Relaxed structures from a DFT study of Y on Hf's site in HfO2 (Pca21)

They can include metastable forms and reference structures, such as a clean host or a free molecule. Learned potentials proposed many of the starting structures, and made any amorphous part.

A periodic cell (Hf31O64Y, charge -1), relaxed in r2SCAN:
96
Lattice="10.4923 0 0 5.2462 -10.0601 0 5.2462 0 -10.1175" pbc="T T T"
Y 10.626 -8.861 -10.093
Hf 15.907 -8.881 -10.112
Hf 15.914 -3.856 -10.104
Hf 13.274 -1.187 -10.1
O 11.902 -5.228 -8.859
O 9.274 -4.841 -8.858
O 14.536 -4.849 -8.85
O 11.879 -0.205 -8.855
O 14.527 -9.871 -8.85
O 19.697 -9.946 -8.788
O 17.151 -5.225 -8.845
O 6.689 -0.237 -8.791
O 16.454 -7.895 -8.297
O 8.602 -7.234 -8.342
O 13.835 -7.214 -8.315
O 5.943 -2.872 -8.289
O 11.195 -2.869 -8.3
O 8.581 -2.188 -8.302
O 13.824 -2.225 -8.303
O 11.243 -7.864 -8.144
Hf 12.941 -8.892 -7.561
Hf 18.189 -8.907 -7.593
Hf 10.311 -6.2 -7.572
Hf 15.568 -6.211 -7.589
Hf 7.692 -3.857 -7.586
Hf 12.938 -3.876 -7.583
Hf 5.071 -1.181 -7.571
Hf 10.31 -1.181 -7.593
O 9.08 -9.865 -6.296
O 14.333 -9.882 -6.316
O 6.453 -5.224 -6.321
O 11.699 -5.228 -6.314
O 9.071 -4.841 -6.319
O 14.326 -4.846 -6.326
O 6.45 -0.198 -6.292
O 11.705 -0.197 -6.335
O 7.174 -7.889 -5.782
O 9.795 -7.192 -5.76
O 15.041 -7.202 -5.781
O 7.166 -2.857 -5.776
O 12.415 -2.865 -5.768
O 4.539 -2.178 -5.766
O 9.791 -2.178 -5.776
O 12.444 -7.916 -5.708
Hf 15.92 -8.89 -5.062
Hf 5.424 -3.858 -5.058
Hf 10.665 -3.855 -5.051
Hf 10.669 -8.883 -5.046
Hf 8.046 -6.211 -5.049
Hf 13.294 -6.208 -5.048
Hf 8.047 -1.176 -5.046
Hf 13.289 -1.173 -5.049
O 9.293 -9.877 -3.785
O 14.54 -9.866 -3.797
O 6.674 -5.205 -3.801
O 11.909 -5.216 -3.791
O 9.29 -4.84 -3.793
O 14.527 -4.832 -3.803
O 6.668 -0.193 -3.778
O 11.904 -0.178 -3.82
O 5.948 -7.879 -3.258
O 8.587 -7.204 -3.26
O 13.813 -7.196 -3.254
O 5.944 -2.853 -3.251
O 8.576 -2.182 -3.26
O 11.187 -7.891 -3.23
O 11.188 -2.852 -3.247
O 3.32 -2.162 -3.238
Hf 7.695 -8.888 -2.524
Hf 12.94 -8.886 -2.523
Hf 5.067 -6.191 -2.532
Hf 10.321 -6.203 -2.524
Hf 7.694 -3.852 -2.527
Hf 12.935 -3.84 -2.523
Hf 5.076 -1.167 -2.513
Hf 10.32 -1.165 -2.512
O 14.255 -9.947 -1.303
O 9.093 -9.845 -1.259
O 6.45 -5.194 -1.276
O 11.705 -5.214 -1.267
O 3.828 -4.761 -1.276
O 9.078 -4.834 -1.268
O 1.282 -0.263 -1.312
O 6.433 -0.18 -1.255
O 7.233 -7.834 -0.787
O 4.5 -7.074 -0.782
O 12.425 -7.894 -0.709
O 9.827 -7.174 -0.708
O 1.922 -2.871 -0.693
O 7.155 -2.856 -0.725
O 4.546 -2.151 -0.705
O 9.793 -2.179 -0.707
Hf 8.051 -6.202 -0.002
Hf 13.295 -6.183 -0.018
Hf 5.408 -3.853 -0.001
Hf 2.786 -1.157 0

A periodic cell (Hf31O64Y, charge +1), relaxed in r2SCAN:
96
Lattice="10.4923 0 0 5.2462 -10.0601 0 5.2462 0 -10.1175" pbc="T T T"
Hf 15.888 -8.88 -10.112
Hf 13.341 -6.058 -10.085
Hf 10.649 -3.862 -10.11
Hf 15.894 -3.798 -10.091
Hf 8.037 -1.165 -10.114
Hf 13.232 -1.189 -10.085
Hf 18.386 -6.128 -10.035
Y 10.561 -9.062 -9.949
O 14.535 -9.874 -8.858
O 11.879 -5.229 -8.856
O 9.244 -4.849 -8.853
O 11.853 -0.186 -8.858
O 17.12 -5.196 -8.814
O 14.522 -4.846 -8.843
O 6.702 -0.265 -8.772
O 19.64 -10.026 -8.711
O 8.683 -7.309 -8.491
O 16.487 -7.841 -8.355
O 13.828 -7.218 -8.349
O 5.941 -2.876 -8.263
O 11.186 -2.871 -8.321
O 13.811 -2.264 -8.298
O 8.588 -2.183 -8.309
O 11.243 -7.9 -8.099
Hf 18.182 -8.922 -7.589
Hf 10.317 -6.212 -7.565
Hf 15.546 -6.215 -7.558
Hf 7.707 -3.828 -7.553
Hf 10.306 -1.189 -7.586
Hf 12.947 -8.886 -7.54
Hf 12.912 -3.87 -7.547
Hf 5.057 -1.225 -7.511
O 9.068 -9.871 -6.265
O 14.334 -9.891 -6.319
O 6.443 -5.218 -6.324
O 11.683 -5.241 -6.292
O 9.063 -4.861 -6.318
O 14.307 -4.86 -6.315
O 6.446 -0.2 -6.283
O 11.704 -0.201 -6.344
O 7.155 -7.875 -5.848
O 9.767 -7.211 -5.781
O 15.018 -7.208 -5.788
O 12.39 -2.87 -5.766
O 7.157 -2.846 -5.769
O 9.777 -2.191 -5.775
O 12.446 -7.923 -5.676
O 4.513 -2.185 -5.749
Hf 15.906 -8.898 -5.088
Hf 8.04 -6.227 -5.061
Hf 5.419 -3.85 -5.075
Hf 10.66 -8.889 -5.049
Hf 13.275 -6.21 -5.017
Hf 10.653 -3.858 -5.029
Hf 8.038 -1.16 -5.041
Hf 13.271 -1.192 -5.049
O 9.265 -9.875 -3.773
O 14.537 -9.851 -3.797
O 6.668 -5.187 -3.829
O 11.912 -5.22 -3.756
O 9.276 -4.847 -3.785
O 14.522 -4.79 -3.8
O 6.649 -0.19 -3.776
O 11.887 -0.191 -3.834
O 6.018 -7.862 -3.368
O 8.576 -7.213 -3.259
O 5.954 -2.836 -3.269
O 11.195 -7.87 -3.234
O 13.899 -7.197 -3.203
O 11.203 -2.865 -3.212
O 3.305 -2.168 -3.224
O 8.593 -2.15 -3.25
Hf 5.184 -6.135 -2.67
Hf 7.694 -8.947 -2.612
Hf 12.937 -8.88 -2.545
Hf 10.301 -6.199 -2.528
Hf 12.942 -3.863 -2.495
Hf 7.701 -3.814 -2.542
Hf 5.072 -1.174 -2.524
Hf 10.314 -1.159 -2.515
O 14.232 -9.925 -1.284
O 3.845 -5.073 -1.256
O 6.49 -5.083 -1.326
O 9.095 -4.766 -1.253
O 1.293 -0.229 -1.318
O 6.398 -0.152 -1.253
O 9.045 -9.818 -1.243
O 11.649 -5.211 -1.227
O 5.451 -7.195 -0.868
O 6.9 -7.628 -0.84
O 4.511 -2.21 -0.754
O 12.479 -7.851 -0.737
O 9.678 -7.212 -0.738
O 1.947 -2.911 -0.667
O 7.146 -2.825 -0.729
O 9.812 -2.114 -0.677

A periodic cell (Hf63O128Y, charge -1), relaxed in r2SCAN:
192
Lattice="0 10.0601 10.1175 0 10.0601 -10.1175 -10.4923 10.0601 0" pbc="T T T"
O -6.452 15.273 -8.853
O -1.296 10.169 -8.783
O -3.839 14.91 -8.843
O -9.047 19.884 -8.789
O -1.89 12.888 -8.339
O -7.148 17.928 -8.299
Hf -0.174 8.878 -7.567
Hf -2.794 11.215 -7.589
Hf -5.414 13.914 -7.585
Hf -8.041 16.264 -7.581
O -1.413 10.255 -6.291
O -4.041 14.904 -6.319
O -6.659 15.275 -6.323
O -9.289 19.926 -6.289
O -0.709 7.883 -5.76
O -3.323 12.236 -5.774
O -5.945 12.914 -5.783
O -8.572 17.263 -5.772
O -3.332 17.266 -5.776
O -5.954 17.946 -5.767
O -0.703 12.933 -5.745
O -8.543 22.268 -5.697
Hf -5.067 11.235 -5.054
Hf -7.691 13.914 -5.053
Hf -10.314 16.261 -5.054
Hf -2.448 8.888 -5.045
Hf -2.451 13.914 -5.045
Hf -5.074 16.267 -5.05
Hf -7.704 18.948 -5.043
Hf -10.317 21.299 -5.043
O -1.216 5.226 -3.806
O -3.826 9.879 -3.791
O -6.445 10.241 -3.797
O -1.202 10.251 -3.777
O -9.064 14.915 -3.803
O -3.829 14.906 -3.791
O -6.448 15.281 -3.792
O -1.203 15.275 -3.789
O -9.077 19.933 -3.775
O -3.83 19.93 -3.791
O -6.454 20.311 -3.787
O -9.074 24.967 -3.783
O -7.14 12.911 -3.271
O -1.911 17.929 -3.264
O -1.92 7.9 -3.234
O -4.532 12.236 -3.248
O -1.921 12.922 -3.234
O -9.792 17.268 -3.247
O -4.543 17.266 -3.242
O -7.169 17.951 -3.239
O -9.794 22.293 -3.222
O -7.166 22.988 -3.225
Hf -0.183 3.87 -2.534
Hf -2.805 6.218 -2.531
Hf -5.418 8.893 -2.518
Hf -0.167 8.891 -2.515
Hf -8.04 11.233 -2.522
Hf -2.79 11.234 -2.518
Hf -5.415 13.915 -2.522
Hf -0.173 13.919 -2.516
Hf -8.047 16.265 -2.522
Hf -2.794 16.265 -2.524
Hf -5.424 18.947 -2.517
Hf -8.045 21.298 -2.518
O -1.426 5.307 -1.273
O -4.031 9.876 -1.264
O -6.63 10.269 -1.261
O -1.414 10.255 -1.257
O -9.291 14.934 -1.277
O -4.034 14.903 -1.265
O -6.66 15.283 -1.266
O -1.417 15.277 -1.263
O -9.289 19.942 -1.257
O -4.074 19.941 -1.259
O -1.489 20.228 -1.305
O -6.676 20.307 -1.259
O -9.287 24.959 -1.258
O -0.762 2.991 -0.789
O -8.506 12.291 -0.791
O -3.342 7.221 -0.718
O -5.958 7.89 -0.722
O -0.699 7.913 -0.698
O -3.319 12.228 -0.712
O -5.912 12.941 -0.705
O -0.703 12.92 -0.71
O -8.582 17.275 -0.719
O -3.337 17.256 -0.722
O -5.957 17.945 -0.71
O -0.7 17.937 -0.705
O -8.574 22.295 -0.707
O -3.333 22.295 -0.718
O -5.952 22.981 -0.714
O -8.561 27.294 -0.682
Hf -2.449 3.881 -0.014
Hf -5.078 6.215 0.01
Hf -7.707 8.901 0.003
Hf -2.45 8.892 0.008
Hf -5.074 11.238 0.008
Y -10.364 11.26 0.024
Hf -7.69 13.92 0.001
Hf -2.449 13.914 0.007
Hf -10.329 16.267 0
Hf -5.077 16.26 0.007
Hf -7.703 18.948 0.007
Hf -2.466 18.931 0.021
Hf -10.322 21.296 0.009
Hf -5.08 21.296 0.009
Hf -7.695 23.978 0.008
Hf -10.319 26.323 0.019
O -1.221 5.225 1.264
O -3.829 9.874 1.267
O -6.446 10.242 1.267
O -1.207 10.25 1.269
O -9.081 14.903 1.262
O -3.833 14.895 1.264
O -6.452 15.286 1.274
O -1.205 15.257 1.264
O -9.081 19.932 1.264
O -3.866 19.917 1.266
O -6.466 20.31 1.268
O -9.072 24.954 1.271
O -4.538 7.207 1.814
O -1.921 7.889 1.815
O -4.537 12.231 1.822
O -7.15 12.91 1.806
O -1.918 12.91 1.815
O -9.789 17.261 1.818
O -4.545 17.259 1.815
O -7.17 17.949 1.816
O -1.912 17.892 1.815
O -9.786 22.29 1.814
O -4.533 22.292 1.814
O -7.159 22.974 1.811
O -9.793 27.303 1.833
O -9.741 12.261 1.982
Hf -2.797 6.205 2.536
Hf -5.425 8.885 2.537
Hf -0.174 8.885 2.533
Hf -2.797 11.231 2.537
Hf -5.425 13.911 2.535
Hf -0.171 13.912 2.537
Hf -2.801 16.248 2.541
Hf -8.046 16.262 2.535
Hf -5.426 18.944 2.534
Hf -8.043 21.293 2.534
Hf -0.181 3.866 2.554
Hf -8.045 11.231 2.56
O -1.424 5.221 3.803
O -4.04 9.87 3.797
O -6.655 10.239 3.808
O -1.417 10.242 3.793
O -9.283 14.905 3.806
O -4.046 14.897 3.799
O -6.666 15.275 3.799
O -1.416 15.273 3.791
O -9.287 19.935 3.784
O -4.038 19.929 3.795
O -6.663 20.308 3.795
O -9.287 24.961 3.795
O -0.704 7.885 4.339
O -3.332 12.229 4.342
O -5.951 12.915 4.346
O -0.709 12.916 4.337
O -8.576 17.265 4.346
O -5.953 17.944 4.341
O -8.574 22.298 4.335
O -3.328 17.26 4.35
Hf -2.446 8.884 5.069
Hf -5.074 11.23 5.066
Hf -7.694 13.917 5.081
Hf -2.454 13.912 5.062
Hf -10.319 16.269 5.075
Hf -5.077 16.264 5.064
Hf -7.698 18.949 5.065
Hf -10.319 21.294 5.064
O -1.203 10.246 6.317
O -3.835 14.905 6.325
O -6.452 15.281 6.33
O -9.08 19.946 6.295
O -1.929 12.913 6.847
O -4.553 12.234 6.87
O -9.785 17.262 6.881
O -4.548 17.273 6.865
O -7.168 17.951 6.875
O -9.788 22.301 6.864
Hf -0.17 8.892 7.606
Hf -2.804 11.232 7.593
Hf -5.418 13.919 7.597
Hf -8.04 16.272 7.61
O -9.2 19.85 8.806
O -4.04 14.913 8.855
O -6.659 15.277 8.857

A periodic cell (Hf63O128Y, charge +1), relaxed in r2SCAN:
192
Lattice="0 10.0601 10.1175 0 10.0601 -10.1175 -10.4923 10.0601 0" pbc="T T T"
O -3.859 14.939 -8.812
O -6.448 15.277 -8.847
O -9.036 19.864 -8.772
O -1.334 10.097 -8.711
O -1.805 12.822 -8.476
O -7.137 17.923 -8.326
Hf -2.793 11.207 -7.573
Hf -5.428 13.922 -7.569
Hf -8.031 16.263 -7.59
Hf -0.178 8.823 -7.511
O -1.424 10.253 -6.26
O -4.047 14.919 -6.312
O -6.664 15.274 -6.318
O -9.29 19.934 -6.283
O -3.336 12.252 -5.802
O -5.95 12.913 -5.789
O -0.725 12.924 -5.779
O -8.574 17.283 -5.791
O -3.329 17.275 -5.759
O -5.958 17.949 -5.774
O -0.724 7.885 -5.743
O -8.543 22.278 -5.69
Hf -5.066 11.241 -5.059
Hf -7.688 13.897 -5.072
Hf -10.301 16.278 -5.084
Hf -2.465 8.885 -5.021
Hf -2.461 13.921 -5.043
Hf -5.082 16.277 -5.043
Hf -7.7 18.968 -5.045
Hf -10.326 21.302 -5.039
O -1.2 5.276 -3.805
O -3.843 9.885 -3.789
O -1.209 10.25 -3.764
O -6.469 10.254 -3.807
O -9.056 14.934 -3.835
O -3.842 14.906 -3.788
O -6.458 15.283 -3.788
O -1.213 15.275 -3.793
O -9.078 19.944 -3.776
O -3.823 19.935 -3.793
O -6.445 20.337 -3.79
O -9.075 24.974 -3.788
O -4.542 12.242 -3.256
O -7.155 12.909 -3.271
O -9.768 17.286 -3.274
O -1.909 17.936 -3.254
O -1.928 7.89 -3.222
O -1.928 12.918 -3.245
O -4.545 17.272 -3.237
O -7.15 17.995 -3.241
O -9.795 22.305 -3.228
O -7.152 22.998 -3.219
Hf -0.054 3.93 -2.676
Hf -8.043 11.175 -2.627
Hf -2.779 6.197 -2.495
Hf -5.418 8.891 -2.533
Hf -0.17 8.891 -2.522
Hf -2.799 11.24 -2.509
Hf -5.429 13.918 -2.533
Hf -0.178 13.921 -2.515
Hf -8.022 16.321 -2.534
Hf -2.799 16.259 -2.536
Hf -5.409 18.974 -2.52
Hf -8.046 21.309 -2.524
O -1.393 4.987 -1.259
O -4.053 9.871 -1.259
O -6.676 10.312 -1.265
O -4.044 14.888 -1.258
O -9.236 15.051 -1.331
O -6.619 15.342 -1.263
O -1.422 15.288 -1.262
O -9.297 19.947 -1.261
O -4.054 19.974 -1.258
O -1.486 20.237 -1.279
O -6.665 20.331 -1.266
O -9.292 24.965 -1.263
O -1.429 10.238 -1.248
O -10.281 12.937 -0.867
O -8.839 12.509 -0.842
O -3.311 7.177 -0.689
O -0.731 7.835 -0.746
O -5.949 7.92 -0.733
O -3.374 12.249 -0.721
O -6.076 12.904 -0.734
O -0.727 12.911 -0.725
O -8.566 17.315 -0.708
O -3.33 17.253 -0.733
O -5.935 17.979 -0.702
O -0.689 17.962 -0.685
O -8.57 22.302 -0.709
O -3.188 22.329 -0.736
O -5.91 22.99 -0.71
O -8.57 27.315 -0.695
Hf -5.111 6.25 0.019
Hf -7.702 8.901 -0.001
Hf -2.461 8.891 0.011
Hf -5.092 11.24 0.009
Hf -2.455 13.92 0.007
Hf -7.635 14.072 0.036
Hf -10.309 16.271 0.009
Hf -5.052 16.291 -0.002
Hf -2.482 18.908 0.034
Hf -7.689 18.976 0.003
Hf -10.324 21.302 0.005
Hf -5.06 21.304 0.008
Hf -7.691 23.98 0.004
Hf -10.322 26.318 0.018
Hf -2.584 3.942 0.09
Y -10.421 11.073 0.168
O -1.241 5.227 1.262
O -3.836 9.884 1.26
O -6.455 10.249 1.267
O -1.206 10.244 1.261
O -9.089 14.915 1.26
O -3.846 14.896 1.273
O -1.205 15.246 1.26
O -6.461 15.316 1.271
O -9.077 19.937 1.255
O -3.863 19.932 1.271
O -6.44 20.334 1.259
O -9.065 24.954 1.259
O -4.533 7.226 1.816
O -1.917 7.904 1.816
O -4.548 12.237 1.818
O -7.159 12.93 1.775
O -1.919 12.906 1.809
O -9.79 17.264 1.808
O -4.539 17.267 1.808
O -1.911 17.852 1.815
O -7.171 17.972 1.834
O -9.785 22.291 1.807
O -4.476 22.345 1.774
O -7.144 22.975 1.805
O -9.794 27.288 1.843
O -9.733 12.241 2.001
Hf -5.428 8.896 2.541
Hf -0.169 8.894 2.528
Hf -2.797 11.235 2.533
Hf -5.422 13.914 2.55
Hf -0.167 13.911 2.53
Hf -5.418 18.948 2.529
Hf -8.035 21.293 2.517
Hf -0.17 3.862 2.553
Hf -2.793 6.249 2.57
Hf -8.034 11.253 2.583
Hf -2.805 16.232 2.551
Hf -8.047 16.289 2.559
O -1.425 5.213 3.797
O -4.033 9.878 3.796
O -6.649 10.246 3.808
O -1.409 10.25 3.788
O -9.286 14.908 3.8
O -4.044 14.887 3.824
O -6.663 15.28 3.797
O -1.414 15.268 3.796
O -9.271 19.925 3.771
O -4.035 19.938 3.794
O -6.651 20.308 3.786
O -9.279 24.96 3.783
O -0.706 7.882 4.331
O -5.952 12.913 4.336
O -0.699 12.928 4.344
O -8.58 17.262 4.346
O -5.944 17.944 4.346
O -8.564 22.291 4.298
O -3.314 12.236 4.352
O -3.33 17.262 4.352
Hf -7.685 18.936 5.037
Hf -10.315 21.289 5.026
Hf -2.437 8.894 5.071
Hf -5.063 11.237 5.068
Hf -7.691 13.925 5.086
Hf -2.441 13.912 5.081
Hf -10.328 16.265 5.078
Hf -5.063 16.267 5.079
O -1.188 10.251 6.323
O -6.441 15.286 6.332
O -9.078 19.923 6.273
O -3.806 14.907 6.357
O -9.718 22.316 6.756
O -4.508 12.255 6.869
O -1.825 12.917 6.891
O -9.789 17.266 6.881
O -4.521 17.266 6.892
O -7.16 17.954 6.867
Hf -0.174 8.884 7.612
Hf -2.772 11.24 7.574
Hf -5.413 13.925 7.599
Hf -8.047 16.274 7.605
O -9.199 19.913 8.799
O -4.071 14.934 8.889
O -6.669 15.291 8.861

A periodic cell (Hf31O64Y, charge +1), relaxed in r2SCAN:
96
Lattice="10.4923 0 0 5.2462 -10.0601 0 5.2462 0 -10.1175" pbc="T T T"
Hf 13.213 -1.229 -10.092
Hf 13.386 -6.036 -9.974
O 12.219 -7.794 -9.678
O 14.509 -9.841 -8.872
O 9.264 -4.801 -8.86
O 11.849 -0.184 -8.881
O 19.639 -9.965 -8.791
O 11.886 -5.17 -8.81
O 17.168 -5.209 -8.841
O 14.551 -4.807 -8.84
O 6.628 -0.251 -8.828
O 11.369 -7.76 -8.438
O 8.673 -7.247 -8.367
O 16.483 -7.868 -8.323
O 5.949 -2.876 -8.297
O 11.201 -2.838 -8.334
O 13.812 -2.213 -8.291
O 8.569 -2.146 -8.307
O 13.9 -7.106 -8.108
Hf 13.021 -8.915 -7.623
Hf 18.184 -8.904 -7.597
Hf 10.274 -6.067 -7.569
Hf 7.686 -3.817 -7.584
Hf 5.083 -1.181 -7.591
Hf 10.319 -1.177 -7.61
Hf 15.629 -6.196 -7.537
Hf 12.94 -3.84 -7.534
O 11.716 -0.189 -6.368
O 9.107 -9.864 -6.324
O 14.352 -9.851 -6.335
O 6.496 -5.21 -6.295
O 11.687 -5.202 -6.3
O 9.086 -4.83 -6.328
O 14.348 -4.827 -6.311
O 6.481 -0.166 -6.348
O 9.796 -7.212 -5.856
O 7.183 -7.91 -5.757
O 12.409 -7.886 -5.82
O 12.401 -2.868 -5.762
O 7.162 -2.846 -5.775
O 4.559 -2.181 -5.781
O 9.799 -2.171 -5.797
O 15.103 -7.172 -5.696
Hf 10.688 -8.882 -5.094
Hf 15.912 -8.902 -5.058
Hf 13.297 -6.215 -5.073
Hf 8.056 -1.175 -5.067
Hf 13.317 -1.199 -5.112
Hf 8.048 -6.224 -5.049
Hf 5.424 -3.866 -5.046
Hf 10.657 -3.847 -5.022
O 11.908 -0.239 -3.888
O 9.296 -9.905 -3.833
O 14.55 -9.893 -3.81
O 6.671 -5.234 -3.794
O 11.913 -5.233 -3.79
O 9.294 -4.897 -3.796
O 14.522 -4.84 -3.799
O 6.665 -0.202 -3.812
O 11.172 -7.894 -3.272
O 8.576 -7.245 -3.257
O 13.824 -7.233 -3.296
O 3.324 -2.17 -3.263
O 8.594 -2.227 -3.291
O 5.954 -2.885 -3.225
O 11.189 -2.88 -3.23
O 6.002 -7.94 -3.145
Hf 7.763 -9.038 -2.712
Hf 12.907 -8.891 -2.556
Hf 5.064 -6.216 -2.55
Hf 10.316 -6.216 -2.516
Hf 7.707 -3.895 -2.539
Hf 12.955 -3.861 -2.545
Hf 5.08 -1.206 -2.527
Hf 10.301 -1.205 -2.53
O 14.161 -10.017 -1.35
O 1.291 -0.146 -1.375
O 9.044 -9.828 -1.286
O 11.715 -5.235 -1.259
O 3.857 -4.775 -1.274
O 9.14 -4.788 -1.263
O 6.386 -0.183 -1.273
O 6.52 -5.31 -1.24
O 12.351 -7.864 -0.753
O 4.461 -7.111 -0.827
O 9.604 -7.241 -0.709
O 7.158 -2.906 -0.744
O 1.919 -2.843 -0.73
O 4.54 -2.144 -0.708
O 9.81 -2.132 -0.68
Y 5.184 -8.987 -0.075
Hf 10.656 -8.886 -0.013
Hf 13.293 -6.184 -0.024
Hf 5.413 -3.854 -0.025
Hf 10.705 -3.828 -0.006
Hf 2.763 -1.144 -0.01

A periodic cell (Hf31O64Y, charge +1), relaxed in HSE06:
96
Lattice="10.4923 0 0 5.2462 -10.0601 0 5.2462 0 -10.1175" pbc="T T T"
Hf 15.888 -8.879 -10.114
Hf 13.335 -6.061 -10.087
Hf 10.647 -3.863 -10.113
Hf 15.891 -3.799 -10.093
Hf 8.037 -1.165 -10.115
Hf 13.232 -1.188 -10.089
Y 10.561 -9.061 -9.952
Hf 18.385 -6.131 -10.037
O 14.524 -9.87 -8.857
O 11.872 -5.229 -8.854
O 9.238 -4.85 -8.851
O 11.848 -0.187 -8.856
O 17.113 -5.2 -8.815
O 14.514 -4.843 -8.842
O 6.69 -0.269 -8.773
O 19.64 -10.023 -8.717
O 8.69 -7.31 -8.498
O 16.488 -7.843 -8.355
O 13.829 -7.213 -8.352
O 5.939 -2.885 -8.261
O 11.185 -2.877 -8.317
O 13.812 -2.254 -8.298
O 8.587 -2.178 -8.307
O 11.245 -7.909 -8.113
Hf 18.185 -8.918 -7.591
Hf 10.322 -6.217 -7.572
Hf 15.548 -6.214 -7.558
Hf 12.915 -3.87 -7.551
Hf 7.709 -3.831 -7.554
Hf 10.31 -1.187 -7.588
Hf 12.95 -8.888 -7.543
Hf 5.06 -1.223 -7.515
O 9.077 -9.871 -6.269
O 14.344 -9.89 -6.318
O 6.453 -5.219 -6.323
O 11.693 -5.244 -6.292
O 9.074 -4.86 -6.317
O 14.316 -4.857 -6.314
O 6.456 -0.201 -6.284
O 11.714 -0.202 -6.341
O 7.154 -7.877 -5.849
O 9.766 -7.208 -5.784
O 15.017 -7.202 -5.787
O 7.16 -2.851 -5.767
O 12.391 -2.876 -5.764
O 9.778 -2.186 -5.773
O 12.446 -7.928 -5.68
O 4.514 -2.178 -5.747
Hf 10.658 -8.889 -5.051
Hf 15.903 -8.896 -5.088
Hf 8.036 -6.226 -5.063
Hf 5.416 -3.85 -5.076
Hf 13.274 -6.209 -5.018
Hf 10.652 -3.859 -5.03
Hf 8.038 -1.159 -5.041
Hf 13.268 -1.19 -5.05
O 9.255 -9.873 -3.775
O 14.527 -9.848 -3.796
O 6.661 -5.186 -3.829
O 11.903 -5.221 -3.757
O 9.266 -4.845 -3.785
O 14.515 -4.791 -3.799
O 6.637 -0.193 -3.777
O 11.878 -0.192 -3.829
O 6.016 -7.863 -3.367
O 8.573 -7.207 -3.257
O 5.952 -2.842 -3.268
O 11.193 -7.876 -3.235
O 13.895 -7.189 -3.198
O 11.201 -2.871 -3.208
O 3.303 -2.162 -3.223
O 8.591 -2.143 -3.246
Hf 5.181 -6.137 -2.666
Hf 7.693 -8.944 -2.609
Hf 12.94 -8.881 -2.546
Hf 10.302 -6.2 -2.528
Hf 12.945 -3.864 -2.495
Hf 7.702 -3.813 -2.541
Hf 5.071 -1.175 -2.523
Hf 10.318 -1.155 -2.514
O 14.244 -9.92 -1.281
O 3.852 -5.067 -1.251
O 6.496 -5.091 -1.323
O 9.102 -4.77 -1.253
O 1.298 -0.221 -1.309
O 6.411 -0.154 -1.255
O 9.054 -9.819 -1.244
O 11.656 -5.21 -1.229
O 5.472 -7.204 -0.863
O 6.872 -7.626 -0.835
O 4.513 -2.205 -0.751
O 12.477 -7.856 -0.736
O 9.679 -7.211 -0.74
O 1.948 -2.915 -0.664
O 7.146 -2.832 -0.726
O 9.812 -2.11 -0.677

A periodic cell (Hf31O64Y, charge -1), relaxed in HSE06:
96
Lattice="10.4923 0 0 5.2462 -10.0601 0 5.2462 0 -10.1175" pbc="T T T"
Y 10.623 -8.86 -10.09
Hf 15.904 -8.883 -10.114
Hf 15.91 -3.857 -10.105
Hf 13.275 -1.182 -10.102
O 14.519 -9.871 -8.85
O 11.896 -5.225 -8.86
O 9.266 -4.84 -8.856
O 14.528 -4.85 -8.851
O 11.871 -0.205 -8.856
O 19.692 -9.941 -8.793
O 17.145 -5.226 -8.845
O 6.677 -0.234 -8.797
O 16.454 -7.899 -8.297
O 8.604 -7.23 -8.34
O 13.837 -7.211 -8.314
O 5.944 -2.876 -8.29
O 11.196 -2.872 -8.301
O 8.583 -2.183 -8.301
O 13.824 -2.218 -8.304
O 11.241 -7.872 -8.152
Hf 12.94 -8.892 -7.567
Hf 18.194 -8.908 -7.595
Hf 10.318 -6.203 -7.576
Hf 15.572 -6.209 -7.589
Hf 7.696 -3.857 -7.587
Hf 12.943 -3.874 -7.583
Hf 5.074 -1.177 -7.575
Hf 10.315 -1.181 -7.594
O 9.087 -9.865 -6.295
O 14.339 -9.882 -6.318
O 6.461 -5.223 -6.321
O 11.707 -5.228 -6.315
O 9.08 -4.84 -6.32
O 14.334 -4.846 -6.326
O 6.458 -0.199 -6.292
O 11.713 -0.197 -6.335
O 7.173 -7.893 -5.781
O 9.793 -7.187 -5.759
O 15.04 -7.199 -5.781
O 7.166 -2.861 -5.776
O 12.415 -2.869 -5.767
O 4.54 -2.171 -5.768
O 9.79 -2.173 -5.776
O 12.444 -7.922 -5.708
Hf 15.915 -8.891 -5.062
Hf 5.42 -3.857 -5.058
Hf 10.664 -8.883 -5.048
Hf 8.043 -6.21 -5.049
Hf 13.29 -6.208 -5.048
Hf 10.664 -3.855 -5.049
Hf 8.043 -1.175 -5.046
Hf 13.287 -1.174 -5.049
O 9.284 -9.875 -3.784
O 14.531 -9.866 -3.798
O 6.666 -5.205 -3.802
O 11.901 -5.218 -3.79
O 9.282 -4.839 -3.792
O 14.522 -4.833 -3.802
O 6.66 -0.192 -3.778
O 11.897 -0.176 -3.82
O 5.949 -7.882 -3.259
O 8.586 -7.2 -3.258
O 13.815 -7.193 -3.252
O 8.577 -2.178 -3.258
O 11.188 -7.896 -3.229
O 5.946 -2.855 -3.249
O 11.19 -2.856 -3.245
O 3.321 -2.158 -3.235
Hf 7.697 -8.887 -2.52
Hf 12.944 -8.886 -2.523
Hf 5.071 -6.192 -2.528
Hf 10.323 -6.203 -2.526
Hf 7.696 -3.854 -2.527
Hf 12.938 -3.842 -2.524
Hf 5.078 -1.166 -2.515
Hf 10.325 -1.163 -2.512
O 14.269 -9.941 -1.301
O 9.1 -9.846 -1.257
O 6.459 -5.193 -1.275
O 11.713 -5.218 -1.266
O 3.836 -4.763 -1.274
O 9.084 -4.835 -1.268
O 1.284 -0.257 -1.307
O 6.442 -0.181 -1.257
O 7.224 -7.842 -0.781
O 4.502 -7.078 -0.778
O 12.423 -7.9 -0.708
O 9.825 -7.171 -0.705
O 1.92 -2.877 -0.692
O 7.155 -2.857 -0.725
O 9.792 -2.176 -0.708
O 4.545 -2.145 -0.704
Hf 8.045 -6.204 -0.003
Hf 13.296 -6.187 -0.018
Hf 5.405 -3.853 -0.003
Hf 2.779 -1.157 -0.001
